Relaxed structures: In4ScAlN6

Hydrostatic pressure was applied to In4ScAlN6. The atoms and the lattice relaxed at each pressure.

In4ScAlN6 (P3m1), at 5 GPa, relaxed in PBEsol:
{"group": "P3m1", "cell": {"a": 3.419, "c": 16.544}, "sites": [["Al", "1a", 0, 0, 0.5021], ["In", "1a", 0, 0, 0.1682], ["In", "1a", 0, 0, 0.8328], ["In", "1c", "2/3", "1/3", 0.3423], ["In", "1c", "2/3", "1/3", 0.6588], ["N", "1a", 0, 0, 0.2972], ["N", "1a", 0, 0, 0.6144], ["N", "1a", 0, 0, 0.9621], ["N", "1c", "2/3", "1/3", 0.1228], ["N", "1c", "2/3", "1/3", 0.4732], ["N", "1c", "2/3", "1/3", 0.7878], ["Sc", "1c", "2/3", "1/3", 0.9983]]}

In4ScAlN6 (P3m1), at 10 GPa, relaxed in PBEsol:
{"group": "P3m1", "cell": {"a": 3.387, "c": 16.393}, "sites": [["Al", "1a", 0, 0, 0.5018], ["In", "1a", 0, 0, 0.1682], ["In", "1a", 0, 0, 0.833], ["In", "1c", "2/3", "1/3", 0.3425], ["In", "1c", "2/3", "1/3", 0.6588], ["N", "1a", 0, 0, 0.2972], ["N", "1a", 0, 0, 0.6142], ["N", "1a", 0, 0, 0.9622], ["N", "1c", "2/3", "1/3", 0.1227], ["N", "1c", "2/3", "1/3", 0.4733], ["N", "1c", "2/3", "1/3", 0.7877], ["Sc", "1c", "2/3", "1/3", 0.9983]]}

In4ScAlN6 (P3m1), at 15 GPa, relaxed in PBEsol:
{"group": "P3m1", "cell": {"a": 3.358, "c": 16.259}, "sites": [["Al", "1a", 0, 0, 0.5015], ["In", "1a", 0, 0, 0.1682], ["In", "1a", 0, 0, 0.8332], ["In", "1c", "2/3", "1/3", 0.3427], ["In", "1c", "2/3", "1/3", 0.6589], ["N", "1a", 0, 0, 0.2971], ["N", "1a", 0, 0, 0.614], ["N", "1a", 0, 0, 0.9623], ["N", "1c", "2/3", "1/3", 0.1227], ["N", "1c", "2/3", "1/3", 0.4735], ["N", "1c", "2/3", "1/3", 0.7877], ["Sc", "1c", "2/3", "1/3", 0.9983]]}

In4ScAlN6 (P3m1), at 20 GPa, relaxed in PBEsol:
{"group": "P3m1", "cell": {"a": 3.332, "c": 16.14}, "sites": [["Al", "1a", 0, 0, 0.5012], ["In", "1a", 0, 0, 0.1682], ["In", "1a", 0, 0, 0.8334], ["In", "1c", "2/3", "1/3", 0.3429], ["In", "1c", "2/3", "1/3", 0.6589], ["N", "1a", 0, 0, 0.297], ["N", "1a", 0, 0, 0.6138], ["N", "1a", 0, 0, 0.9623], ["N", "1c", "2/3", "1/3", 0.1227], ["N", "1c", "2/3", "1/3", 0.4736], ["N", "1c", "2/3", "1/3", 0.7876], ["Sc", "1c", "2/3", "1/3", 0.9983]]}
